Relaxed structures: In2NP

One point defect at a time was put into In2NP: P vacancy; In vacancy (next to 1 N); H interstitial. The perfect cell has 28 atoms. Its lattice was held, and the atoms relaxed.

A neutral P vacancy in In2NP (R3m), 28-atom cell, relaxed in PBEsol (VASP):
{"group": "R3", "cell": {"a": 10.102, "c": 19.15}, "sites": [["In", "3a", 0, 0, 0.442], ["In", "3a", 0, 0, 0.9037], ["In", "9b", 0.0354, 0.8419, 0.1089], ["In", "9b", 0.0433, 0.8049, 0.5843], ["In", "9b", 0.1418, 0.4267, 0.9204], ["In", "9b", 0.1495, 0.4189, 0.438], ["N", "3a", 0, 0, 0.5554], ["N", "9b", 0.0477, 0.814, 0.2219], ["N", "9b", 0.1448, 0.4278, 0.553], ["P", "9b", 0.065, 0.8103, 0.7188], ["P", "9b", 0.1488, 0.4147, 0.0539]]}

A neutral In vacancy (next to 1 N) in In2NP (R3m), 28-atom cell, relaxed in PBEsol (VASP):
27
Lattice="-5.7272 1.1022 6.3833 -3.8182 -4.4088 -6.3833 1.9091 -5.511 6.3833" pbc="T T T"
N -3.857 -4.422 -3.862
P -5.881 -5.739 -0.781
P -1.881 -5.478 -0.845
P -3.722 -2.259 -0.787
In -3.772 -6.703 0.257
In -5.692 -3.442 0.259
In -1.668 -3.249 0.305
N -3.825 -6.636 2.419
N -5.748 -3.252 2.442
N -1.903 -3.312 2.458
In -5.756 -7.699 2.941
In -1.932 -7.832 3.008
In -0.048 -4.471 3.019
In -7.739 -4.36 2.951
In -3.842 -4.399 3.005
In -1.858 -1.06 3.008
In -5.718 -0.962 3.001
P -5.927 -8.091 5.504
P 0.337 -4.671 5.549
P -5.709 0.384 5.549
P -3.921 -4.517 5.581
In -5.859 -5.782 6.61
In -1.835 -5.495 6.587
In -4.19 -2.205 6.654
N -1.869 -5.488 8.745
N -5.788 -5.579 8.761
N -3.896 -2.199 8.801

A neutral H interstitial in In2NP (R3m), 28-atom cell, relaxed in PBEsol (VASP):
29
Lattice="-5.7272 1.1022 6.3833 -3.8182 -4.4088 -6.3833 1.9091 -5.511 6.3833" pbc="T T T"
In -3.781 -4.442 -6.191
N -3.842 -4.497 -4.024
P -5.706 -5.546 -0.894
P -3.818 -2.207 -0.873
P -1.917 -5.532 -0.828
In -3.827 -6.66 0.227
In -5.695 -3.356 0.2
In -1.921 -3.314 0.212
N -3.822 -6.671 2.388
N -5.651 -3.383 2.365
N -1.979 -3.218 2.379
H 0.004 -6.232 2.922
In -2.017 -7.895 2.989
In -5.752 -7.717 2.983
In -3.793 -4.484 2.999
In -7.569 -4.323 2.998
In -5.608 -1.267 2.983
In -1.987 -1.031 2.953
In -0.006 -3.747 3.108
P -5.698 -7.743 5.516
P 0.005 -4.468 5.505
P -3.853 -4.388 5.545
P -5.737 -1.129 5.504
In -5.731 -5.551 6.608
In -1.955 -5.511 6.575
In -3.813 -2.169 6.597
N -5.724 -5.998 8.733
N -1.948 -5.496 8.741
N -3.766 -2.084 8.765
